Monoclinic Sn5S9Se from first principles

The starting structure is that of SnS2 (P-3m1), with 1/10 of the S replaced by Se in one ordered arrangement.

Method
Structure relaxed by PBE+D3(BJ) in the program VASP.

Computing times, on virtual CPUs of a shared server
Method | k-points | One run
PBE+D3(BJ) (VASP) | 6×3×6 | 7.7 min on 2 CPUs
One run is the wall time to compute the 15-atom cell from scratch, at fixed geometry with those k-points, plus any analysis of its bands, orbitals and charges, which differs between methods.

The formation energy's elemental references include the S8 molecule. In PBE+D3(BJ), the conduction edge lies off the points of symmetry and was only roughly located, which at times puts the electron mass 10% or more off.

Structure
The crystal is monoclinic (Cm). Its primitive cell in POSCAR format:
Sn5S9Se
1.0
0 3.687 0
-2.1556 0 8.3684
11.1972 -1.8435 -0.3452
S Se Sn
9 1 5
Direct
0.9823 0.2845 0.9646
0.6158 0.5134 0.2316
0.3841 0.4857 0.7682
0.0158 0.7135 0.0317
0.7838 0.6842 0.5676
0.4148 0.9131 0.8295
0.1846 0.8814 0.3692
0.8153 0.1149 0.6306
0.2168 0.3147 0.4335
0.5884 0.0996 0.1767
0.9983 0.9979 0.9965
0.3991 0.1996 0.7983
0.8007 0.4013 0.6014
0.2 0.5985 0.4001
0.6002 0.7977 0.2004

Properties
Property | PBE+D3(BJ)
Band gap (eV) | 1.07
Formation energy (eV/atom) | −0.511
Volume per atom (Å³) | 22.85
Harmonic-mean electron mass (m_e) | 0.369

In PBE+D3(BJ) the gap is indirect; the valence edge is mainly Se p and S p; the conduction edge is mainly Sn s and S p.